Relaxed structures: SrLaRu2Ge2

One point defect at a time was put into SrLaRu2Ge2: Sr vacancy; Ru vacancy; Ru-on-La antisite. The perfect cell has 24 atoms. Its lattice was held, and the atoms relaxed.

A neutral Sr vacancy in SrLaRu2Ge2 (P4mm), 24-atom cell, relaxed in r2SCAN:
{"group": "I4mm", "cell": {"a": 8.717, "c": 14.368}, "sites": [["Ge", "2a", 0, 0, 0.2481], ["Ge", "2a", 0, 0, 0.751], ["Ge", "4b", 0, 0.5, 0.2507], ["Ge", "8c", 0.2475, 0.2475, 0.4202], ["La", "8c", 0.246, 0.246, 0.6884], ["Ru", "8d", 0, 0.2463, 0.3352], ["Ru", "8d", 0, 0.2494, 0.8358], ["Sr", "2a", 0, 0, 0.998], ["Sr", "4b", 0, 0.5, 0.4966]]}

A neutral Sr vacancy in SrLaRu2Ge2 (P4mm), 24-atom cell, relaxed in PBEsol:
{"group": "I4mm", "cell": {"a": 8.631, "c": 14.158}, "sites": [["Ge", "2a", 0, 0, 0.2455], ["Ge", "2a", 0, 0, 0.748], ["Ge", "4b", 0, 0.5, 0.2493], ["Ge", "8c", 0.2474, 0.2474, 0.4224], ["La", "8c", 0.2466, 0.2466, 0.6871], ["Ru", "8d", 0, 0.2457, 0.3351], ["Ru", "8d", 0, 0.2489, 0.8357], ["Sr", "2a", 0, 0, 0], ["Sr", "4b", 0, 0.5, 0.4982]]}

A neutral Ru vacancy in SrLaRu2Ge2 (P4mm), 24-atom cell, relaxed in r2SCAN:
{"group": "Imm2", "cell": {"a": 8.717, "b": 8.717, "c": 14.368}, "sites": [["Ge", "4c", 0.2475, 0.5, 0.9233], ["Ge", "4c", 0.2497, 0, 0.9162], ["Ge", "4d", 0, 0.2506, 0.7454], ["Ge", "4d", 0, 0.2571, 0.2587], ["La", "4c", 0.2447, 0.5, 0.1917], ["La", "4c", 0.2476, 0, 0.1891], ["Ru", "2a", 0, 0, 0.3338], ["Ru", "2a", 0, 0, 0.8337], ["Ru", "2b", 0, 0.5, 0.8332], ["Ru", "8e", 0.2443, 0.2524, 0.8347], ["Sr", "4d", 0, 0.2491, 0.0003], ["Sr", "4d", 0, 0.2596, 0.4931]]}

A neutral Ru vacancy in SrLaRu2Ge2 (P4mm), 24-atom cell, relaxed in PBEsol:
{"group": "Imm2", "cell": {"a": 8.631, "b": 8.631, "c": 14.158}, "sites": [["Ge", "4c", 0.2469, 0.5, 0.4161], ["Ge", "4c", 0.247, 0.5, 0.9254], ["Ge", "4d", 0, 0.2501, 0.7427], ["Ge", "4d", 0, 0.2626, 0.2593], ["La", "4c", 0.2459, 0.5, 0.1883], ["La", "4c", 0.2463, 0, 0.1881], ["Ru", "2a", 0, 0, 0.3338], ["Ru", "2a", 0, 0, 0.8338], ["Ru", "2b", 0, 0.5, 0.8324], ["Ru", "8e", 0.2436, 0.2528, 0.8349], ["Sr", "4d", 0, 0.2485, 0.0023], ["Sr", "4d", 0, 0.2582, 0.4957]]}

A neutral Ru-on-La antisite in SrLaRu2Ge2 (P4mm), 24-atom cell, relaxed in r2SCAN:
{"group": "I4mm", "cell": {"a": 8.717, "c": 14.368}, "sites": [["Ge", "2a", 0, 0, 0.1537], ["Ge", "2a", 0, 0, 0.686], ["Ge", "4b", 0, 0.5, 0.1716], ["Ge", "8c", 0.2328, 0.2328, 0.4949], ["La", "2a", 0, 0, 0.936], ["La", "4b", 0, 0.5, 0.4385], ["Ru", "2a", 0, 0, 0.4738], ["Ru", "8d", 0, 0.244, 0.5914], ["Ru", "8d", 0, 0.2516, 0.0743], ["Sr", "8c", 0.2386, 0.2386, 0.2495]]}

A neutral Ru-on-La antisite in SrLaRu2Ge2 (P4mm), 24-atom cell, relaxed in PBEsol:
{"group": "I4mm", "cell": {"a": 8.631, "c": 14.158}, "sites": [["Ge", "2a", 0, 0, 0.1557], ["Ge", "2a", 0, 0, 0.6894], ["Ge", "4b", 0, 0.5, 0.1722], ["Ge", "8c", 0.2317, 0.2317, 0.493], ["La", "2a", 0, 0, 0.9345], ["La", "4b", 0, 0.5, 0.4368], ["Ru", "2a", 0, 0, 0.471], ["Ru", "8d", 0, 0.2435, 0.5925], ["Ru", "8d", 0, 0.252, 0.0738], ["Sr", "8c", 0.2385, 0.2385, 0.2511]]}
